Relaxed structures: PbCuTe2

In PbCuTe2, every Pb atom was replaced by Cr, Mn, Ge or Pt. Each began in the structure of PbCuTe2, and the atoms and the lattice relaxed within its symmetry.

PbCuTe2 (P4/mmm), unstable to distortion according to a learned potential, relaxed in PBEsol (Quantum ESPRESSO):
{"group": "P4/mmm", "cell": {"a": 4.265, "c": 5.897}, "sites": [["Cu", "1a", 0, 0, 0], ["Pb", "1d", 0.5, 0.5, 0.5], ["Te", "1b", 0, 0, 0.5], ["Te", "1c", 0.5, 0.5, 0]]}
